Computed properties of Mg3PSb (Cmme)

Mg3PSb was derived from Zn3PAs (Cmme; itself made from Zn3P2 by substitution) by replacing Zn by Mg, then replacing As by Sb.

The geometry is from PBEsol (Quantum ESPRESSO, 40 Ry cutoff) under symmetry constraints. Values from the machine-learned potential PET-OMAD-S and PBE+D3(BJ) (VASP) follow a separate relaxation.

Computing times, on virtual CPUs of a shared server
Method | k-points | One run
PBEsol (Quantum ESPRESSO) | 5×5×5 | 1.8 min on 4 CPUs
PBE+D3(BJ) (VASP) | 5×5×5 | not given
r2SCAN (VASP) | 5×5×5 | not given
HSE06 (VASP) | 3×3×3 | not given
PET-OMAD-S | n/a | under 1 s on 1 CPU
One run is the wall time to compute the 10-atom cell from scratch, at fixed geometry with those k-points, plus any analysis of its bands, orbitals and charges, which differs between methods.

A machine-learned potential finds that this structure, once disturbed, distorts and gains at least 20 meV per atom. The density of states is a broadened average over interpolated bands, and can be 20% or more from the value at the Fermi level itself. The formation energy's elemental references include orthorhombic P.

data_Mg3PSb
_symmetry_space_group_name_H-M 'Cmme'
_symmetry_Int_Tables_number 67
_cell_length_a 8.142
_cell_length_b 9.533
_cell_length_c 6.261
_cell_angle_alpha 90
_cell_angle_beta 90
_cell_angle_gamma 90
loop_
_atom_site_label
_atom_site_fract_x
_atom_site_fract_y
_atom_site_fract_z
P1 0 0 0
Mg1 0.25 0 0.251
Mg2 0 0.25 0.1505
Sb1 0.25 0.25 0.5

Property | Method and value
Formation energy (eV/atom) | PBEsol gives −0.358, PET-OMAD-S gives −0.361, PBE+D3(BJ) gives −0.345
Volume per atom (Å³) | PBEsol gives 24.30, PET-OMAD-S gives 24.37, PBE+D3(BJ) gives 23.72
Bulk modulus (GPa) | PET-OMAD-S gives 46
Density of states within 0.4 eV of E_F (states/eV per atom) | PBEsol gives 0.21, PBE+D3(BJ) gives 0.22

It has no band gap in PBEsol.

At 0 K, PET-OMAD-S finds it unstable, with imaginary vibration at the zone centre (down to 46i cm⁻¹).